Relaxed structures: NaF

In NaF, a fraction x of the F atoms was replaced by Br. Every composition used one cell of 8 atoms with 4 of these sites, and the atoms and the lattice relaxed.

NaF (Fm-3m), relaxed in revPBE (Quantum ESPRESSO):
{"group": "Fm-3m", "cell": {"a": 4.811}, "sites": [["F", "4b", 0, 0, 0.5], ["Na", "4a", 0, 0, 0]]}

NaF (Fm-3m), relaxed in vdW-DF-cx (SIESTA):
{"group": "Fm-3m", "cell": {"a": 4.706}, "sites": [["F", "4b", 0, 0, 0.5], ["Na", "4a", 0, 0, 0]]}

Na4BrF3 (Pm-3m), unstable to distortion according to a learned potential, relaxed in PBE (GPAW):
{"group": "Pm-3m", "cell": {"a": 5.211}, "sites": [["Br", "1b", 0.5, 0.5, 0.5], ["F", "3d", 0, 0, 0.5], ["Na", "1a", 0, 0, 0], ["Na", "3c", 0, 0.5, 0.5]]}

Na4BrF3 (Pm-3m), unstable to distortion according to a learned potential, relaxed in r2SCAN (GPAW):
{"group": "Pm-3m", "cell": {"a": 5.11}, "sites": [["Br", "1b", 0.5, 0.5, 0.5], ["F", "3d", 0, 0, 0.5], ["Na", "1a", 0, 0, 0], ["Na", "3c", 0, 0.5, 0.5]]}

Na4BrF3 (Pm-3m), unstable to distortion according to a learned potential, relaxed in vdW-DF-cx (SIESTA):
{"group": "Pm-3m", "cell": {"a": 5.219}, "sites": [["Br", "1b", 0.5, 0.5, 0.5], ["F", "3d", 0, 0, 0.5], ["Na", "1a", 0, 0, 0], ["Na", "3c", 0, 0.5, 0.5]]}

Na2BrF (P4/mmm), relaxed in PBE (GPAW):
{"group": "P4/mmm", "cell": {"a": 3.95, "c": 5.51}, "sites": [["Br", "1b", 0, 0, 0.5], ["F", "1c", 0.5, 0.5, 0], ["Na", "1a", 0, 0, 0], ["Na", "1d", 0.5, 0.5, 0.5]]}

Na2BrF (P4/mmm), relaxed in revPBE (Quantum ESPRESSO):
{"group": "P4/mmm", "cell": {"a": 4.039, "c": 5.639}, "sites": [["Br", "1b", 0, 0, 0.5], ["F", "1c", 0.5, 0.5, 0], ["Na", "1a", 0, 0, 0], ["Na", "1d", 0.5, 0.5, 0.5]]}

Na2BrF (P4/mmm), relaxed in vdW-DF-cx (SIESTA):
{"group": "P4/mmm", "cell": {"a": 3.938, "c": 5.536}, "sites": [["Br", "1b", 0, 0, 0.5], ["F", "1c", 0.5, 0.5, 0], ["Na", "1a", 0, 0, 0], ["Na", "1d", 0.5, 0.5, 0.5]]}

Na4Br3F (Pm-3m), unstable to distortion according to a learned potential, relaxed in vdW-DF-cx (SIESTA):
{"group": "Pm-3m", "cell": {"a": 5.809}, "sites": [["Br", "3c", 0, 0.5, 0.5], ["F", "1a", 0, 0, 0], ["Na", "1b", 0.5, 0.5, 0.5], ["Na", "3d", 0, 0, 0.5]]}

NaBr (Fm-3m), relaxed in PBE (GPAW):
{"group": "Fm-3m", "cell": {"a": 6.036}, "sites": [["Br", "4b", 0, 0, 0.5], ["Na", "4a", 0, 0, 0]]}

NaBr (Fm-3m), relaxed in revPBE (Quantum ESPRESSO):
{"group": "Fm-3m", "cell": {"a": 6.177}, "sites": [["Br", "4b", 0, 0, 0.5], ["Na", "4a", 0, 0, 0]]}

NaBr (Fm-3m), relaxed in vdW-DF-cx (SIESTA):
{"group": "Fm-3m", "cell": {"a": 6.001}, "sites": [["Br", "4b", 0, 0, 0.5], ["Na", "4a", 0, 0, 0]]}
